Computed properties of Sc4In2AlGa3N10 (Cm)

Sc4In2AlGa3N10 was built from Sc2InAl2N5 (R-3m; itself made from ScN by substitution) by replacing 75% of the Al by Ga in an ordered pattern.

The geometry is from PBEsol (VASP, 520 eV cutoff) under symmetry constraints. Values from the machine-learned potential SevenNet-l3i5 follow a separate relaxation.

Computing times, on virtual CPUs of a shared server
Method | k-points | One run
PBEsol (VASP) | 6×4×6 | 2.6 min on 8 CPUs
SevenNet-l3i5 | n/a | 1.5 s on 1 CPU
One run is the wall time to compute the 20-atom cell from scratch, at fixed geometry with those k-points, plus any analysis of its bands, orbitals and charges, which differs between methods.

In PBEsol, the valence edge lies off the points of symmetry and was only roughly located, which at times puts the hole mass 10% or more off.

The crystal is monoclinic (Cm). Its primitive cell in extended XYZ format, in Å:
20
Lattice="3.119 0 0 0 5.3991 -0.001 -1.5595 -0.9021 12.641" pbc="T T T"
N 1.56 4.493 12.639
N 0 1.802 12.627
N 0 3.63 10.039
N 1.56 0.863 10.05
N 0 -0.03 7.768
N 1.56 2.732 7.757
N 0 1.791 4.924
N 1.56 4.498 4.909
N 0 3.597 2.57
N 1.56 0.903 2.569
Ga 0 1.8 8.905
Ga 0 0.001 3.745
Ga 1.56 2.698 3.741
Al 1.56 4.499 8.886
Sc 0 1.8 1.295
Sc 1.56 4.499 1.294
Sc 0 -0.004 11.335
Sc 1.56 2.699 11.321
In 0 3.598 6.32
In 1.56 0.898 6.347

Sc has 6 N at 2.19 to 2.23 Å; Al has 6 N at 2.10 to 2.12 Å; In has 6 N at 2.28 to 2.31 Å.

Band gap (eV): PBEsol gives 0.91
Formation energy (eV/atom): PBEsol gives −0.958, SevenNet-l3i5 gives −0.809
Volume per atom (Å³): PBEsol gives 10.64, SevenNet-l3i5 gives 11.05
Bulk modulus (GPa): SevenNet-l3i5 gives 196
Harmonic-mean hole mass (m_e): PBEsol gives 0.68

In PBEsol the gap is indirect; the valence edge is mainly N p; the conduction edge is mainly Sc d.

At 0 K, SevenNet-l3i5 finds no imaginary vibration in a supercell of 80 atoms.